Relaxed structures: Sn2Ge5Si9

One point defect at a time was put into Sn2Ge5Si9: Si vacancy (site 2 of 9); Si vacancy (site 4 of 9); Sn vacancy (next to 1 Ge and 3 Si). The perfect cell has 32 atoms. Its lattice was held, and the atoms relaxed.

A neutral Si vacancy (site 2 of 9) in Sn2Ge5Si9 (P1), 32-atom cell, relaxed in r2SCAN:
31
Lattice="0.0003 -7.9807 -0.0001 8.7153 -1.9955 -0.0083 0.4487 1.9953 10.3653" pbc="T T T"
Ge 2.833 -7.653 0.814
Ge 2.777 -4.309 0.875
Sn 4.072 -2.007 0.919
Si 8.205 -3.951 1.843
Si 8.168 -8.019 1.875
Ge 0.772 -4.001 2.298
Ge 0.859 0.015 2.278
Sn 4.794 -5.97 2.448
Si 5.093 -1.999 3.27
Si 6.355 -8.012 3.38
Si 6.391 -3.95 3.387
Si 1.756 -3.977 4.529
Si 1.787 -0.007 4.533
Ge 3.139 -5.968 4.706
Ge 3.195 -2.006 4.812
Ge 7.337 -7.958 5.621
Ge 7.318 -4.013 5.67
Si 8.668 -5.98 6.06
Si 8.679 -2.002 6.055
Si 4.209 -5.973 6.923
Si 4.201 -2.006 7.022
Ge 5.54 0.004 7.319
Ge 5.536 -3.995 7.444
Si 0.679 -3.983 8.298
Si 0.736 -0.015 8.349
Sn 2.292 -5.942 8.703
Sn 2.289 -2.049 8.757
Si 6.472 -0.002 9.577
Si 6.436 -4 9.776
Si 7.745 -5.995 9.994
Si 7.746 -1.996 9.979

A neutral Si vacancy (site 2 of 9) in Sn2Ge5Si9 (P1), 32-atom cell, relaxed in PBEsol:
31
Lattice="0.002 -7.9687 -0.0003 8.695 -1.9944 -0.009 0.4465 1.9924 10.3431" pbc="T T T"
Ge 2.882 -7.536 0.793
Ge 2.802 -4.389 0.864
Sn 4.004 -2.001 0.891
Si 8.206 -3.942 1.827
Si 8.153 -8.013 1.865
Ge 0.887 0.023 2.248
Ge 0.78 -4.002 2.276
Sn 4.835 -5.956 2.48
Si 5.068 -2 3.237
Si 6.346 -8.012 3.373
Si 6.396 -3.932 3.377
Si 1.754 -3.973 4.51
Si 1.79 -0.006 4.515
Ge 3.143 -5.958 4.697
Ge 3.188 -2.006 4.793
Ge 7.323 -7.953 5.608
Ge 7.3 -4.004 5.667
Si 8.649 -5.974 6.042
Si 8.664 -1.999 6.043
Si 4.195 -5.967 6.914
Si 4.186 -2.007 7.004
Ge 5.525 0 7.308
Ge 5.517 -3.991 7.446
Si 0.663 -3.974 8.285
Si 0.718 -0.02 8.339
Sn 2.276 -5.937 8.69
Sn 2.278 -2.042 8.739
Si 6.442 -0.006 9.567
Si 6.366 -4.003 9.796
Si 7.707 -5.985 9.979
Si 7.702 -2.006 9.966

A neutral Si vacancy (site 4 of 9) in Sn2Ge5Si9 (P1), 32-atom cell, relaxed in r2SCAN:
31
Lattice="0.0003 -7.9807 -0.0001 8.7153 -1.9955 -0.0083 0.4487 1.9953 10.3653" pbc="T T T"
Ge 2.644 -7.971 0.928
Sn 4.058 -5.627 1.13
Sn 4.031 -2.362 1.136
Si 8.127 -7.98 2.021
Si 8.127 -3.975 2.021
Ge 0.786 -3.992 2.273
Ge 0.743 0.017 2.469
Si 5.098 -5.955 3.478
Si 5.084 -2.01 3.496
Si 6.383 -7.968 3.662
Si 6.413 -3.989 3.718
Si 1.795 -4.002 4.566
Si 1.771 0.026 4.684
Ge 3.101 -1.995 4.91
Ge 3.2 -5.972 4.981
Ge 7.396 -7.979 5.893
Ge 7.417 -3.985 5.886
Si 8.742 -5.968 6.207
Si 8.732 -2.007 6.286
Si 4.196 -5.966 7.201
Sn 3.963 -2.01 7.42
Ge 5.548 0.071 7.548
Ge 5.591 -4.054 7.56
Si 0.726 -3.891 8.523
Si 0.769 -0.089 8.545
Sn 2.204 -5.969 8.854
Ge 2.018 -2.007 9.283
Si 6.472 -3.977 9.8
Si 6.431 0.004 9.788
Si 7.739 -1.966 10.119
Si 7.701 -5.998 10.163

A neutral Si vacancy (site 4 of 9) in Sn2Ge5Si9 (P1), 32-atom cell, relaxed in PBEsol:
31
Lattice="0.002 -7.9687 -0.0003 8.695 -1.9944 -0.009 0.4465 1.9924 10.3431" pbc="T T T"
Ge 2.655 -7.964 0.943
Sn 3.96 -5.595 1.105
Sn 3.916 -2.401 1.093
Si 8.134 -7.948 2.016
Si 8.131 -3.999 2.014
Ge 0.887 -3.989 2.234
Ge 0.729 0.012 2.462
Si 5.07 -5.954 3.436
Si 5.065 -2.017 3.439
Si 6.365 -7.958 3.627
Si 6.392 -3.997 3.683
Si 1.796 -4.001 4.559
Si 1.763 0.024 4.67
Ge 3.106 -1.995 4.883
Ge 3.199 -5.968 4.97
Ge 7.382 -7.964 5.87
Ge 7.394 -3.983 5.86
Si 8.747 -5.954 6.199
Si 8.719 -2.009 6.279
Si 4.17 -5.962 7.192
Sn 3.931 -2.008 7.402
Ge 5.586 -4.048 7.549
Ge 5.549 0.065 7.54
Si 0.742 -3.832 8.523
Si 0.772 -0.107 8.534
Sn 2.182 -5.947 8.851
Ge 2.091 -1.978 9.375
Si 6.434 -3.971 9.802
Si 6.402 0.001 9.791
Si 7.716 -1.969 10.109
Si 7.686 -5.981 10.15

A neutral Sn vacancy (next to 1 Ge and 3 Si) in Sn2Ge5Si9 (P1), 32-atom cell, relaxed in r2SCAN:
31
Lattice="0.0003 -7.9807 -0.0001 8.7153 -1.9955 -0.0083 0.4487 1.9953 10.3653" pbc="T T T"
Ge 2.696 -7.95 0.873
Sn 3.925 -5.508 1.047
Sn 4.126 -2.266 1.025
Si 8.207 -7.99 2.005
Si 8.276 -4.074 1.989
Ge 0.989 -4.088 2.337
Ge 0.81 -0.031 2.435
Si 5.102 -5.93 3.388
Si 5.149 -2.033 3.424
Si 6.406 -7.964 3.574
Si 6.491 -4.009 3.633
Si 1.854 -4.02 4.64
Si 1.862 -0.01 4.653
Ge 3.229 -2.022 4.944
Ge 3.257 -5.993 4.961
Ge 7.427 -7.988 5.828
Ge 7.452 -3.988 5.836
Si 8.77 -5.975 6.198
Si 8.792 -2.016 6.216
Si 4.263 -5.985 7.164
Si 4.167 -2.006 7.2
Ge 5.583 -3.972 7.484
Ge 5.575 -0.026 7.49
Si 0.828 -3.863 8.478
Si 0.888 -0.125 8.472
Sn 2.256 -5.972 8.797
Ge 2.343 -2.02 8.808
Si 6.584 -0.013 9.711
Si 6.452 -3.925 9.758
Si 7.776 -5.934 10.116
Si 7.866 -2.018 10.086

A neutral Sn vacancy (next to 1 Ge and 3 Si) in Sn2Ge5Si9 (P1), 32-atom cell, relaxed in PBEsol:
31
Lattice="0.002 -7.9687 -0.0003 8.695 -1.9944 -0.009 0.4465 1.9924 10.3431" pbc="T T T"
Ge 2.709 -7.93 0.88
Sn 3.841 -5.452 1.02
Sn 4.068 -2.282 1.006
Si 8.202 -7.972 1.994
Si 8.269 -4.081 1.975
Ge 1.04 -4.084 2.301
Ge 0.804 -0.034 2.429
Si 5.078 -5.922 3.35
Si 5.143 -2.029 3.394
Si 6.392 -7.945 3.551
Si 6.477 -4.012 3.604
Si 1.863 -4.014 4.624
Si 1.861 -0.012 4.642
Ge 3.254 -5.987 4.949
Ge 3.233 -2.019 4.932
Ge 7.416 -7.978 5.813
Ge 7.434 -3.987 5.815
Si 8.761 -5.967 6.181
Si 8.779 -2.022 6.208
Si 4.25 -5.98 7.155
Si 4.156 -2.006 7.195
Ge 5.572 -3.968 7.47
Ge 5.564 -0.03 7.479
Si 0.825 -3.841 8.469
Si 0.889 -0.148 8.47
Sn 2.234 -5.965 8.786
Ge 2.381 -2.026 8.872
Si 6.561 -0.012 9.704
Si 6.415 -3.917 9.752
Si 7.75 -5.921 10.099
Si 7.838 -2.017 10.07
